Relaxed structures: In4GaAl3N8

Biaxial strain was applied to In4GaAl3N8 in the (001) plane. Positive strain is tensile. Indices refer to the conventional cell of the ordered crystal (Cm). The atoms and the rest of the lattice relaxed, so that the only stress is the imposed one.

In4GaAl3N8 (Cm), -0.5% biaxial strain in the (001) plane, relaxed in PBE (VASP):
{"group": "Cm", "cell": {"a": 22.456, "b": 3.33, "c": 5.866, "beta": 104.48}, "sites": [["Al", "2a", 0.2555, 0, 0.5893], ["Al", "2a", 0.3765, 0.5, 0.5461], ["Al", "2a", 0.4944, 0.5, 0.3332], ["Ga", "2a", 0.4958, 0, 0.8198], ["In", "2a", 0.1213, 0.5, 0.294], ["In", "2a", 0.1234, 0, 0.778], ["In", "2a", 0.252, 0.5, 0.0965], ["In", "2a", 0.378, 0, 0.0424], ["N", "2a", 0.0188, 0.5, 0.1932], ["N", "2a", 0.0229, 0, 0.6764], ["N", "2a", 0.1541, 0.5, 0.9908], ["N", "2a", 0.1672, 0, 0.4926], ["N", "2a", 0.2799, 0, 0.9204], ["N", "2a", 0.2872, 0.5, 0.4816], ["N", "2a", 0.4052, 0, 0.7118], ["N", "2a", 0.4079, 0.5, 0.2737]]}

In4GaAl3N8 (Cm), +0.5% biaxial strain in the (001) plane, relaxed in PBE (VASP):
{"group": "Cm", "cell": {"a": 22.682, "b": 3.364, "c": 5.83, "beta": 104.83}, "sites": [["Al", "2a", 0.2555, 0, 0.5881], ["Al", "2a", 0.3764, 0.5, 0.5457], ["Al", "2a", 0.4944, 0.5, 0.334], ["Ga", "2a", 0.4955, 0, 0.8209], ["In", "2a", 0.1215, 0.5, 0.2939], ["In", "2a", 0.1229, 0, 0.7775], ["In", "2a", 0.2517, 0.5, 0.0935], ["In", "2a", 0.3778, 0, 0.0428], ["N", "2a", 0.0191, 0.5, 0.1959], ["N", "2a", 0.0228, 0, 0.6794], ["N", "2a", 0.1542, 0.5, 0.9887], ["N", "2a", 0.1673, 0, 0.4917], ["N", "2a", 0.2801, 0, 0.922], ["N", "2a", 0.2874, 0.5, 0.4823], ["N", "2a", 0.4052, 0, 0.7108], ["N", "2a", 0.4083, 0.5, 0.2728]]}

In4GaAl3N8 (Cm), +1% biaxial strain in the (001) plane, relaxed in PBE (VASP):
{"group": "Cm", "cell": {"a": 22.747, "b": 3.38, "c": 5.813, "beta": 104.57}, "sites": [["Al", "2a", 0.2554, 0, 0.9232], ["Al", "2a", 0.3764, 0.5, 0.2073], ["Al", "2a", 0.4943, 0.5, 0.6543], ["Ga", "2a", 0.4954, 0, 0.1693], ["In", "2a", 0.1216, 0.5, 0.9494], ["In", "2a", 0.1227, 0, 0.4682], ["In", "2a", 0.2516, 0.5, 0.4111], ["In", "2a", 0.3777, 0, 0.7123], ["N", "2a", 0.0193, 0.5, 0.8413], ["N", "2a", 0.0228, 0, 0.3647], ["N", "2a", 0.1542, 0.5, 0.3209], ["N", "2a", 0.1674, 0, 0.8434], ["N", "2a", 0.2802, 0, 0.6377], ["N", "2a", 0.2874, 0.5, 0.0922], ["N", "2a", 0.4052, 0, 0.1001], ["N", "2a", 0.4084, 0.5, 0.5445]]}

In4GaAl3N8 (Cm), +1% biaxial strain in the (001) plane, other dimensions held, relaxed in PBE (VASP):
{"group": "Cm", "cell": {"a": 22.794, "b": 3.38, "c": 5.851, "beta": 104.79}, "sites": [["Al", "2a", 0.2554, 0, 0.5882], ["Al", "2a", 0.3763, 0.5, 0.5453], ["Al", "2a", 0.4943, 0.5, 0.3341], ["Ga", "2a", 0.4954, 0, 0.8206], ["In", "2a", 0.1217, 0.5, 0.2942], ["In", "2a", 0.1229, 0, 0.7782], ["In", "2a", 0.2517, 0.5, 0.0927], ["In", "2a", 0.3778, 0, 0.043], ["N", "2a", 0.0192, 0.5, 0.1963], ["N", "2a", 0.0228, 0, 0.6794], ["N", "2a", 0.1542, 0.5, 0.9886], ["N", "2a", 0.1673, 0, 0.4923], ["N", "2a", 0.2802, 0, 0.922], ["N", "2a", 0.2873, 0.5, 0.4819], ["N", "2a", 0.4052, 0, 0.7107], ["N", "2a", 0.4083, 0.5, 0.2726]]}
